Relaxed structures: Ca2Cu3InGa4

In Ca2Cu3InGa4, one In atom in 4 was replaced by Ge or Pb. All runs used one cell of 40 atoms, in which the atoms and the lattice relaxed.

Ca2Cu3InGa4 (P-4m2), relaxed in r2SCAN:
{"group": "P-4m2", "cell": {"a": 4.181, "c": 10.661}, "sites": [["Ca", "2g", 0, 0.5, 0.738], ["Cu", "1a", 0, 0, 0], ["Cu", "2g", 0, 0.5, 0.3771], ["Ga", "1c", 0.5, 0.5, 0.5], ["Ga", "1d", 0, 0, 0.5], ["Ga", "2g", 0, 0.5, 0.1538], ["In", "1b", 0.5, 0.5, 0]]}

Ca2Cu3InGa4 (P-4m2), relaxed in PBEsol:
{"group": "P-4m2", "cell": {"a": 4.133, "c": 10.692}, "sites": [["Ca", "2g", 0, 0.5, 0.738], ["Cu", "1a", 0, 0, 0], ["Cu", "2g", 0, 0.5, 0.3755], ["Ga", "1c", 0.5, 0.5, 0.5], ["Ga", "1d", 0, 0, 0.5], ["Ga", "2g", 0, 0.5, 0.1542], ["In", "1b", 0.5, 0.5, 0]]}

Ca2Cu3InGa4 (P-4m2), relaxed in r2SCAN+rVV10:
{"group": "P-4m2", "cell": {"a": 4.155, "c": 10.644}, "sites": [["Ca", "2g", 0, 0.5, 0.7381], ["Cu", "1a", 0, 0, 0], ["Cu", "2g", 0, 0.5, 0.3766], ["Ga", "1c", 0.5, 0.5, 0.5], ["Ga", "1d", 0, 0, 0.5], ["Ga", "2g", 0, 0.5, 0.1539], ["In", "1b", 0.5, 0.5, 0]]}

Ca2Cu3InGa4 (P-4m2), relaxed in HSE06:
{"group": "P-4m2", "cell": {"a": 4.202, "c": 10.873}, "sites": [["Ca", "2g", 0, 0.5, 0.7387], ["Cu", "1a", 0, 0, 0], ["Cu", "2g", 0, 0.5, 0.3748], ["Ga", "1c", 0.5, 0.5, 0.5], ["Ga", "1d", 0, 0, 0.5], ["Ga", "2g", 0, 0.5, 0.1531], ["In", "1b", 0.5, 0.5, 0]]}

Ge substituting for In in Ca2Cu3InGa4 (P-4m2), 1 in 4, relaxed in r2SCAN:
{"group": "I-4m2", "cell": {"a": 8.307, "c": 21.352}, "sites": [["Ca", "8i", 0, 0.2503, 0.1306], ["Ca", "8i", 0, 0.2521, 0.6303], ["Cu", "8g", 0.2479, 0.2479, 0.5], ["Cu", "8i", 0, 0.2488, 0.3109], ["Cu", "8i", 0, 0.2498, 0.8145], ["Ga", "2c", 0, 0.5, 0.25], ["Ga", "2d", 0, 0.5, 0.75], ["Ga", "4e", 0, 0, 0.2488], ["Ga", "8h", 0.2477, 0.2523, 0.75], ["Ga", "8i", 0, 0.242, 0.9269], ["Ga", "8i", 0, 0.2492, 0.4221], ["Ge", "2a", 0, 0, 0], ["In", "2b", 0, 0, 0.5], ["In", "4f", 0, 0.5, 0.0011]]}

Ge substituting for In in Ca2Cu3InGa4 (P-4m2), 1 in 4, relaxed in PBEsol:
{"group": "I-4m2", "cell": {"a": 8.231, "c": 21.329}, "sites": [["Ca", "8i", 0, 0.2504, 0.1308], ["Ca", "8i", 0, 0.2521, 0.6302], ["Cu", "8g", 0.2488, 0.2488, 0.5], ["Cu", "8i", 0, 0.2488, 0.3115], ["Cu", "8i", 0, 0.2499, 0.8148], ["Ga", "2c", 0, 0.5, 0.25], ["Ga", "2d", 0, 0.5, 0.75], ["Ga", "4e", 0, 0, 0.2489], ["Ga", "8h", 0.2479, 0.2521, 0.75], ["Ga", "8i", 0, 0.2418, 0.9264], ["Ga", "8i", 0, 0.2493, 0.422], ["Ge", "2a", 0, 0, 0], ["In", "2b", 0, 0, 0.5], ["In", "4f", 0, 0.5, 0.0008]]}

Ge substituting for In in Ca2Cu3InGa4 (P-4m2), 1 in 4, relaxed in r2SCAN+rVV10:
{"group": "I-4m2", "cell": {"a": 8.262, "c": 21.293}, "sites": [["Ca", "8i", 0, 0.2503, 0.1306], ["Ca", "8i", 0, 0.2521, 0.6302], ["Cu", "8g", 0.2481, 0.2481, 0.5], ["Cu", "8i", 0, 0.2488, 0.3111], ["Cu", "8i", 0, 0.2498, 0.8146], ["Ga", "2c", 0, 0.5, 0.25], ["Ga", "2d", 0, 0.5, 0.75], ["Ga", "4e", 0, 0, 0.2488], ["Ga", "8h", 0.2477, 0.2523, 0.75], ["Ga", "8i", 0, 0.2419, 0.9268], ["Ga", "8i", 0, 0.2493, 0.4221], ["Ge", "2a", 0, 0, 0], ["In", "2b", 0, 0, 0.5], ["In", "4f", 0, 0.5, 0.001]]}

Ge substituting for In in Ca2Cu3InGa4 (P-4m2), 1 in 4, relaxed in HSE06:
{"group": "I-4m2", "cell": {"a": 8.362, "c": 21.707}, "sites": [["Ca", "8i", 0, 0.2504, 0.1306], ["Ca", "8i", 0, 0.2524, 0.63], ["Cu", "8g", 0.2478, 0.2478, 0.5], ["Cu", "8i", 0, 0.2486, 0.3117], ["Cu", "8i", 0, 0.2499, 0.8157], ["Ga", "2c", 0, 0.5, 0.25], ["Ga", "2d", 0, 0.5, 0.75], ["Ga", "4e", 0, 0, 0.2488], ["Ga", "8h", 0.2474, 0.2526, 0.75], ["Ga", "8i", 0, 0.2413, 0.9275], ["Ga", "8i", 0, 0.2491, 0.4223], ["Ge", "2a", 0, 0, 0], ["In", "2b", 0, 0, 0.5], ["In", "4f", 0, 0.5, 0.0011]]}

Pb substituting for In in Ca2Cu3InGa4 (P-4m2), 1 in 4, relaxed in r2SCAN:
{"group": "I-4m2", "cell": {"a": 8.364, "c": 21.455}, "sites": [["Ca", "8i", 0, 0.2479, 0.6319], ["Ca", "8i", 0, 0.2505, 0.1319], ["Cu", "8g", 0.2447, 0.2447, 0.5], ["Cu", "8i", 0, 0.2497, 0.8114], ["Cu", "8i", 0, 0.25, 0.3113], ["Ga", "2c", 0, 0.5, 0.25], ["Ga", "2d", 0, 0.5, 0.75], ["Ga", "4e", 0, 0, 0.2498], ["Ga", "8h", 0.2499, 0.2501, 0.75], ["Ga", "8i", 0, 0.2492, 0.4223], ["Ga", "8i", 0, 0.2569, 0.9219], ["In", "2b", 0, 0, 0.5], ["In", "4f", 0, 0.5, 0.0015], ["Pb", "2a", 0, 0, 0]]}

Pb substituting for In in Ca2Cu3InGa4 (P-4m2), 1 in 4, relaxed in PBEsol:
{"group": "I-4m2", "cell": {"a": 8.288, "c": 21.421}, "sites": [["Ca", "8i", 0, 0.2479, 0.6319], ["Ca", "8i", 0, 0.2503, 0.1319], ["Cu", "8g", 0.2451, 0.2451, 0.5], ["Cu", "8i", 0, 0.2496, 0.8118], ["Cu", "8i", 0, 0.25, 0.3118], ["Ga", "2c", 0, 0.5, 0.25], ["Ga", "2d", 0, 0.5, 0.75], ["Ga", "4e", 0, 0, 0.2499], ["Ga", "8h", 0.25, 0.25, 0.75], ["Ga", "8i", 0, 0.2491, 0.4221], ["Ga", "8i", 0, 0.2574, 0.9217], ["In", "2b", 0, 0, 0.5], ["In", "4f", 0, 0.5, 0.0016], ["Pb", "2a", 0, 0, 0]]}

Pb substituting for In in Ca2Cu3InGa4 (P-4m2), 1 in 4, relaxed in r2SCAN+rVV10:
{"group": "I-4m2", "cell": {"a": 8.316, "c": 21.396}, "sites": [["Ca", "8i", 0, 0.248, 0.6318], ["Ca", "8i", 0, 0.2503, 0.1318], ["Cu", "8g", 0.245, 0.245, 0.5], ["Cu", "8i", 0, 0.2496, 0.8115], ["Cu", "8i", 0, 0.25, 0.3114], ["Ga", "2c", 0, 0.5, 0.25], ["Ga", "2d", 0, 0.5, 0.75], ["Ga", "4e", 0, 0, 0.2498], ["Ga", "8h", 0.2499, 0.2501, 0.75], ["Ga", "8i", 0, 0.2492, 0.4223], ["Ga", "8i", 0, 0.257, 0.9219], ["In", "2b", 0, 0, 0.5], ["In", "4f", 0, 0.5, 0.0015], ["Pb", "2a", 0, 0, 0]]}

Pb substituting for In in Ca2Cu3InGa4 (P-4m2), 1 in 4, relaxed in HSE06:
{"group": "I-4m2", "cell": {"a": 8.42, "c": 21.788}, "sites": [["Ca", "8i", 0, 0.2479, 0.6315], ["Ca", "8i", 0, 0.2505, 0.1315], ["Cu", "8g", 0.2452, 0.2452, 0.5], ["Cu", "8i", 0, 0.2496, 0.8124], ["Cu", "8i", 0, 0.2499, 0.3121], ["Ga", "2c", 0, 0.5, 0.25], ["Ga", "2d", 0, 0.5, 0.75], ["Ga", "4e", 0, 0, 0.2498], ["Ga", "8h", 0.2498, 0.2502, 0.75], ["Ga", "8i", 0, 0.2492, 0.4227], ["Ga", "8i", 0, 0.2565, 0.9225], ["In", "2b", 0, 0, 0.5], ["In", "4f", 0, 0.5, 0.0015], ["Pb", "2a", 0, 0, 0]]}
